Relaxed structures: Ti2SbS

In Ti2SbS, one Sb atom in 16 was replaced by Ge or As. All runs used one cell of 64 atoms, in which the atoms and the lattice relaxed.

Ti2SbS (R3m), relaxed in r2SCAN+SOC:
{"group": "R3m", "cell": {"a": 3.565, "c": 19.354}, "sites": [["S", "3a", 0, 0, 0.3974], ["Sb", "3a", 0, 0, 0.5663], ["Ti", "3a", 0, 0, 0.7971], ["Ti", "3a", 0, 0, 0.9994]]}

Ti2SbS (R3m), relaxed in HSE06:
{"group": "R3m", "cell": {"a": 3.543, "c": 19.144}, "sites": [["S", "3a", 0, 0, 0.6024], ["Sb", "3a", 0, 0, 0.4337], ["Ti", "3a", 0, 0, 0.0001], ["Ti", "3a", 0, 0, 0.2036]]}

Ti2SbS (R3m), relaxed in HSE12:
{"group": "R3m", "cell": {"a": 3.539, "c": 19.064}, "sites": [["S", "3a", 0, 0, 0.6024], ["Sb", "3a", 0, 0, 0.4336], ["Ti", "3a", 0, 0, 0], ["Ti", "3a", 0, 0, 0.2037]]}

Ge substituting for Sb in Ti2SbS (R3m), 1 in 16, relaxed in r2SCAN:
{"group": "R3m", "cell": {"a": 14.232, "c": 19.323}, "sites": [["Ge", "3a", 0, 0, 0.0672], ["S", "3a", 0, 0, 0.8985], ["S", "9b", 0.0026, 0.5013, 0.896], ["S", "9b", 0.0835, 0.1669, 0.5638], ["S", "9b", 0.1665, 0.0833, 0.2304], ["S", "18c", 0.0004, 0.2493, 0.8983], ["Sb", "9b", 0.083, 0.166, 0.7329], ["Sb", "9b", 0.167, 0.3339, 0.3995], ["Sb", "9b", 0.167, 0.0835, 0.3996], ["Sb", "18c", 0.0848, 0.4171, 0.733], ["Ti", "3a", 0, 0, 0.2971], ["Ti", "3a", 0, 0, 0.4994], ["Ti", "9b", 0.0004, 0.5002, 0.2973], ["Ti", "9b", 0.0006, 0.5003, 0.4998], ["Ti", "9b", 0.0805, 0.1609, 0.1628], ["Ti", "9b", 0.0812, 0.1625, 0.9666], ["Ti", "9b", 0.1661, 0.083, 0.8333], ["Ti", "9b", 0.1674, 0.0837, 0.6299], ["Ti", "18c", 0.0001, 0.2498, 0.2971], ["Ti", "18c", 0.0002, 0.2507, 0.4994]]}

Ge substituting for Sb in Ti2SbS (R3m), 1 in 16, relaxed in PBEsol:
{"group": "R3m", "cell": {"a": 14.049, "c": 19.192}, "sites": [["Ge", "3a", 0, 0, 0.317], ["S", "3a", 0, 0, 0.1485], ["S", "9b", 0.0026, 0.5013, 0.1461], ["S", "9b", 0.0835, 0.167, 0.8136], ["S", "9b", 0.1667, 0.0833, 0.4811], ["S", "18c", 0.0004, 0.2492, 0.1486], ["Sb", "9b", 0.083, 0.166, 0.9825], ["Sb", "9b", 0.1671, 0.3342, 0.6493], ["Sb", "9b", 0.1673, 0.0836, 0.6495], ["Sb", "18c", 0.0852, 0.4174, 0.9829], ["Ti", "3a", 0, 0, 0.5469], ["Ti", "3a", 0, 0, 0.7495], ["Ti", "9b", 0.0005, 0.5003, 0.5466], ["Ti", "9b", 0.0008, 0.5004, 0.7505], ["Ti", "9b", 0.0806, 0.1612, 0.4141], ["Ti", "9b", 0.0814, 0.1628, 0.2157], ["Ti", "9b", 0.1659, 0.083, 0.0838], ["Ti", "9b", 0.1673, 0.0837, 0.8789], ["Ti", "18c", 0.0001, 0.2501, 0.5468], ["Ti", "18c", 0.0004, 0.2511, 0.7497]]}

Ge substituting for Sb in Ti2SbS (R3m), 1 in 16, relaxed in r2SCAN+SOC:
{"group": "R3m", "cell": {"a": 14.237, "c": 19.301}, "sites": [["Ge", "3a", 0, 0, 0.0672], ["S", "3a", 0, 0, 0.8983], ["S", "9b", 0.0027, 0.5013, 0.896], ["S", "9b", 0.0834, 0.1669, 0.5638], ["S", "9b", 0.1666, 0.0833, 0.2305], ["S", "18c", 0.0004, 0.2493, 0.8983], ["Sb", "9b", 0.083, 0.1661, 0.7328], ["Sb", "9b", 0.167, 0.3339, 0.3995], ["Sb", "9b", 0.1671, 0.0835, 0.3996], ["Sb", "18c", 0.0848, 0.4171, 0.733], ["Ti", "3a", 0, 0, 0.2971], ["Ti", "3a", 0, 0, 0.4994], ["Ti", "9b", 0.0004, 0.5002, 0.2973], ["Ti", "9b", 0.0007, 0.5003, 0.4998], ["Ti", "9b", 0.0804, 0.1609, 0.1629], ["Ti", "9b", 0.0812, 0.1623, 0.9666], ["Ti", "9b", 0.1661, 0.083, 0.8333], ["Ti", "9b", 0.1675, 0.0837, 0.6299], ["Ti", "18c", 0.0001, 0.2499, 0.2972], ["Ti", "18c", 0.0003, 0.2507, 0.4994]]}

Ge substituting for Sb in Ti2SbS (R3m), 1 in 16, relaxed in HSE06:
{"group": "R3m", "cell": {"a": 14.138, "c": 19.117}, "sites": [["Ge", "3a", 0, 0, 0.3173], ["S", "3a", 0, 0, 0.1483], ["S", "9b", 0.0026, 0.5013, 0.1463], ["S", "9b", 0.0835, 0.1669, 0.814], ["S", "9b", 0.1665, 0.0832, 0.4806], ["S", "18c", 0.0004, 0.2493, 0.1485], ["Sb", "9b", 0.083, 0.1661, 0.9829], ["Sb", "9b", 0.1669, 0.3338, 0.6496], ["Sb", "9b", 0.167, 0.0835, 0.6498], ["Sb", "18c", 0.0849, 0.4172, 0.983], ["Ti", "3a", 0, 0, 0.5465], ["Ti", "3a", 0, 0, 0.7498], ["Ti", "9b", 0.0004, 0.5002, 0.5467], ["Ti", "9b", 0.0006, 0.5003, 0.7502], ["Ti", "9b", 0.0807, 0.1615, 0.4135], ["Ti", "9b", 0.0812, 0.1624, 0.2157], ["Ti", "9b", 0.1661, 0.083, 0.0836], ["Ti", "9b", 0.1674, 0.0837, 0.8793], ["Ti", "18c", 0, 0.2496, 0.5464], ["Ti", "18c", 0.0002, 0.2507, 0.7498]]}

Ge substituting for Sb in Ti2SbS (R3m), 1 in 16, relaxed in HSE12:
{"group": "R3m", "cell": {"a": 14.12, "c": 19.041}, "sites": [["Ge", "3a", 0, 0, 0.0674], ["S", "3a", 0, 0, 0.8983], ["S", "9b", 0.0026, 0.5013, 0.8963], ["S", "9b", 0.0835, 0.167, 0.5641], ["S", "9b", 0.1664, 0.0832, 0.2305], ["S", "18c", 0.0005, 0.2493, 0.8985], ["Sb", "9b", 0.0831, 0.1662, 0.733], ["Sb", "9b", 0.1669, 0.3337, 0.3997], ["Sb", "9b", 0.1669, 0.0835, 0.3998], ["Sb", "18c", 0.0849, 0.4172, 0.733], ["Ti", "3a", 0, 0, 0.2964], ["Ti", "3a", 0, 0, 0.4999], ["Ti", "9b", 0.0004, 0.5002, 0.2966], ["Ti", "9b", 0.0006, 0.5003, 0.5003], ["Ti", "9b", 0.0808, 0.1616, 0.1635], ["Ti", "9b", 0.0811, 0.1622, 0.9657], ["Ti", "9b", 0.166, 0.083, 0.8336], ["Ti", "9b", 0.1675, 0.0837, 0.6293], ["Ti", "18c", 0.0001, 0.2506, 0.4999], ["Ti", "18c", 0.0838, 0.4171, 0.9629]]}

As substituting for Sb in Ti2SbS (R3m), 1 in 16, relaxed in r2SCAN:
{"group": "R3m", "cell": {"a": 14.245, "c": 19.287}, "sites": [["As", "3a", 0, 0, 0.0675], ["S", "3a", 0, 0, 0.8989], ["S", "9b", 0.0027, 0.5014, 0.8952], ["S", "9b", 0.0833, 0.1667, 0.5642], ["S", "9b", 0.1665, 0.0832, 0.23], ["S", "18c", 0.0007, 0.2492, 0.8987], ["Sb", "9b", 0.0829, 0.1657, 0.7331], ["Sb", "9b", 0.1667, 0.0833, 0.3996], ["Sb", "9b", 0.1669, 0.3338, 0.3994], ["Sb", "18c", 0.0829, 0.4153, 0.733], ["Ti", "3a", 0, 0, 0.2964], ["Ti", "3a", 0, 0, 0.4996], ["Ti", "9b", 0.0001, 0.5001, 0.2975], ["Ti", "9b", 0.0004, 0.5002, 0.4997], ["Ti", "9b", 0.0797, 0.1595, 0.1615], ["Ti", "9b", 0.081, 0.1619, 0.9681], ["Ti", "9b", 0.1663, 0.0831, 0.8335], ["Ti", "9b", 0.1677, 0.0839, 0.6298], ["Ti", "18c", 0.0005, 0.2495, 0.2966], ["Ti", "18c", 0.0011, 0.2507, 0.4997]]}

As substituting for Sb in Ti2SbS (R3m), 1 in 16, relaxed in PBEsol:
{"group": "R3m", "cell": {"a": 14.058, "c": 19.175}, "sites": [["As", "3a", 0, 0, 0.0669], ["S", "3a", 0, 0, 0.8989], ["S", "9b", 0.0027, 0.5014, 0.895], ["S", "9b", 0.0833, 0.1666, 0.5642], ["S", "9b", 0.1666, 0.0833, 0.2303], ["S", "18c", 0.0007, 0.2491, 0.8991], ["Sb", "9b", 0.0828, 0.1656, 0.7328], ["Sb", "9b", 0.1669, 0.0834, 0.3994], ["Sb", "9b", 0.167, 0.3341, 0.3992], ["Sb", "18c", 0.0829, 0.4152, 0.7329], ["Ti", "3a", 0, 0, 0.296], ["Ti", "3a", 0, 0, 0.5], ["Ti", "9b", 0.0005, 0.5003, 0.2968], ["Ti", "9b", 0.0007, 0.5004, 0.5006], ["Ti", "9b", 0.0799, 0.1597, 0.1623], ["Ti", "9b", 0.081, 0.1621, 0.9674], ["Ti", "9b", 0.1664, 0.0832, 0.8343], ["Ti", "9b", 0.168, 0.084, 0.6288], ["Ti", "18c", 0.0007, 0.2497, 0.296], ["Ti", "18c", 0.0015, 0.2512, 0.5002]]}

As substituting for Sb in Ti2SbS (R3m), 1 in 16, relaxed in r2SCAN+SOC:
{"group": "R3m", "cell": {"a": 14.248, "c": 19.277}, "sites": [["As", "3a", 0, 0, 0.0675], ["S", "3a", 0, 0, 0.8988], ["S", "9b", 0.0027, 0.5013, 0.8952], ["S", "9b", 0.0833, 0.1667, 0.5641], ["S", "9b", 0.1665, 0.0833, 0.23], ["S", "18c", 0.0007, 0.2492, 0.8986], ["Sb", "9b", 0.0829, 0.1658, 0.733], ["Sb", "9b", 0.1667, 0.0834, 0.3996], ["Sb", "9b", 0.1669, 0.3339, 0.3994], ["Sb", "18c", 0.083, 0.4154, 0.733], ["Ti", "3a", 0, 0, 0.2964], ["Ti", "3a", 0, 0, 0.4995], ["Ti", "9b", 0.0001, 0.5001, 0.2975], ["Ti", "9b", 0.0005, 0.5002, 0.4997], ["Ti", "9b", 0.0798, 0.1596, 0.1616], ["Ti", "9b", 0.081, 0.1619, 0.968], ["Ti", "9b", 0.1663, 0.0831, 0.8335], ["Ti", "9b", 0.1678, 0.0839, 0.6298], ["Ti", "18c", 0.0004, 0.2496, 0.2967], ["Ti", "18c", 0.0011, 0.2508, 0.4997]]}

As substituting for Sb in Ti2SbS (R3m), 1 in 16, relaxed in HSE06:
{"group": "R3m", "cell": {"a": 14.153, "c": 19.08}, "sites": [["As", "3a", 0, 0, 0.0677], ["S", "3a", 0, 0, 0.8985], ["S", "9b", 0.0026, 0.5013, 0.8952], ["S", "9b", 0.0833, 0.1666, 0.5643], ["S", "9b", 0.1664, 0.0832, 0.2302], ["S", "18c", 0.0008, 0.2492, 0.899], ["Sb", "9b", 0.0829, 0.1658, 0.7331], ["Sb", "9b", 0.1668, 0.0834, 0.3997], ["Sb", "9b", 0.1669, 0.3338, 0.3995], ["Sb", "18c", 0.0831, 0.4155, 0.733], ["Ti", "3a", 0, 0, 0.2959], ["Ti", "3a", 0, 0, 0.4999], ["Ti", "9b", 0.0002, 0.5001, 0.2968], ["Ti", "9b", 0.0002, 0.5001, 0.5003], ["Ti", "9b", 0.0798, 0.1596, 0.1623], ["Ti", "9b", 0.0807, 0.1614, 0.9673], ["Ti", "9b", 0.1664, 0.0832, 0.8339], ["Ti", "9b", 0.1679, 0.0839, 0.629], ["Ti", "18c", 0.0004, 0.2495, 0.2959], ["Ti", "18c", 0.0013, 0.2509, 0.5001]]}

As substituting for Sb in Ti2SbS (R3m), 1 in 16, relaxed in HSE12:
{"group": "R3m", "cell": {"a": 14.136, "c": 19.003}, "sites": [["As", "3a", 0, 0, 0.0679], ["S", "3a", 0, 0, 0.8983], ["S", "9b", 0.0026, 0.5013, 0.8952], ["S", "9b", 0.0833, 0.1666, 0.5644], ["S", "9b", 0.1664, 0.0832, 0.2302], ["S", "18c", 0.0009, 0.2492, 0.899], ["Sb", "9b", 0.083, 0.1659, 0.7332], ["Sb", "9b", 0.1668, 0.0834, 0.3997], ["Sb", "9b", 0.1669, 0.3337, 0.3996], ["Sb", "18c", 0.0831, 0.4156, 0.7331], ["Ti", "3a", 0, 0, 0.2959], ["Ti", "3a", 0, 0, 0.4998], ["Ti", "9b", 0.0001, 0.5, 0.5003], ["Ti", "9b", 0.0002, 0.5001, 0.2967], ["Ti", "9b", 0.0798, 0.1596, 0.1624], ["Ti", "9b", 0.0805, 0.161, 0.9672], ["Ti", "9b", 0.1664, 0.0832, 0.8339], ["Ti", "9b", 0.1679, 0.0839, 0.629], ["Ti", "18c", 0.0004, 0.2495, 0.2957], ["Ti", "18c", 0.0013, 0.2508, 0.5002]]}
